Relaxed structures: Cd2Hg3Te5

The amount of Al in Cd2Hg3Te5 was varied, by putting it in place of one Hg atom (site 3 of 3) in cells of 30 and 20 atoms. In each cell the atoms and the lattice relaxed.

Al substituting for Hg (site 3 of 3) in Cd2Hg3Te5 (R3m), 11.1% Al, relaxed in PBEsol (VASP):
30
Lattice="0.0209 7.9912 -0.0016 6.931 -3.9775 -0.0016 -2.3107 -1.3341 -18.5877" pbc="T T T"
Cd -2.301 -1.33 -18.585
Cd 2.325 -1.316 -18.587
Cd 0.028 2.676 -18.584
Te 2.341 1.351 -17.698
Te 0.038 5.341 -17.698
Te 4.641 -2.64 -17.531
Al 4.62 -2.652 -14.864
Hg 2.27 1.359 -14.875
Hg 0.008 5.276 -14.875
Te 4.607 -0.123 -14.005
Te -0.128 0.05 -14.004
Te 2.477 4.09 -13.975
Hg 4.625 -0.08 -11.122
Hg -0.081 0.044 -11.121
Hg 2.394 4.042 -11.073
Te 2.259 -1.287 -10.263
Te 4.643 2.611 -10.264
Te 0.061 2.695 -10.253
Cd 2.301 -1.316 -7.433
Cd 0.015 2.669 -7.417
Cd 4.638 2.663 -7.435
Te 4.622 -2.651 -6.551
Te 2.328 1.343 -6.513
Te 0.023 5.334 -6.513
Hg 4.599 -2.664 -3.714
Hg 2.337 1.326 -3.674
Hg 0.014 5.35 -3.674
Te 0.001 0.032 -2.794
Te 4.655 -0.003 -2.796
Te 2.319 3.999 -2.791

Al substituting for Hg (site 3 of 3) in Cd2Hg3Te5 (R3m), 16.7% Al, spin-polarized, relaxed in PBEsol (VASP):
20
Lattice="2.3129 4.0061 0 -2.3129 4.0061 0 0 2.6707 36.9703" pbc="T T T"
Cd 0 8.012 0.129
Te 0 2.671 1.097
Al 0 2.671 3.769
Te 0 5.342 4.413
Hg 0 5.341 7.334
Te 0 8.012 8.15
Cd 0 8.012 11
Te 0 2.671 11.884
Hg 0 2.671 14.741
Te 0 5.342 15.63
Cd 0 5.342 18.455
Te 0 8.012 19.355
Hg 0 8.012 22.19
Te 0 2.671 23.106
Hg 0 2.671 25.922
Te 0 5.341 26.852
Cd 0 5.341 29.658
Te 0 8.012 30.578
Hg 0 8.012 33.39
Te 0 2.671 34.32
